Crystal record: Hf2Zr4CN5 (C2/m)

This crystal was built from Hf6CN5 (C2/m; itself made from HfN by substitution) by replacing 66.7% of the Hf by Zr in an ordered pattern.

Structure relaxed by r2SCAN in the program VASP. Relaxed separately: the machine-learned potential PET-MAD-S 1.6.

Computing times, on virtual CPUs of a shared Intel Xeon server
Method | k-points | One run
r2SCAN (VASP) | 9×5×9 | not given
r2SCAN (GPAW) | 9×5×9 | 83 min on 8 CPUs
SCAN (VASP) | 9×5×9 | not given
PET-MAD-S 1.6 | n/a | under 1 s on 1 CPU
One run is the wall time to compute the 12-atom cell from scratch, at fixed geometry with those k-points, plus any analysis of its bands, orbitals and charges, which differs between methods.

The formation energy's elemental references include diamond-cubic C. The density of states is a broadened average over interpolated bands, and can be 20% or more from the value at the Fermi level itself.

The crystal is monoclinic, C2/m (No. 12), with a = 14.131 Å, b = 3.243 Å, c = 6.479 Å, β = 103.3°. Its sites are C 2b (0, 1/2, 0); N 2d (0, 1/2, 1/2), 4i (0.1635, 0, 0.830), 4i (0.1647, 0, 0.334); Zr 4i (0.3322, 0, 0.416), 4i (0.6662, 0, 0.083); Hf 4i (0.0005, 0, 0.246).

Formation energy (eV/atom): r2SCAN gives −1.879, PET-MAD-S 1.6 gives −1.855
Volume per atom (Å³): r2SCAN gives 12.04, PET-MAD-S 1.6 gives 12.14
Bulk modulus (GPa): PET-MAD-S 1.6 gives 211
Density of states within 0.4 eV of E_F (states/eV per atom): r2SCAN gives 0.29

It has no band gap in r2SCAN, and the states at the Fermi level are mainly Zr d and Hf d.

At 0 K, PET-MAD-S 1.6 finds no imaginary vibration in a supercell of 24 atoms. Its r2SCAN energy of mixing from Hf6CN5 and Zr6CN5 in the C2/m structure is −6 meV/atom.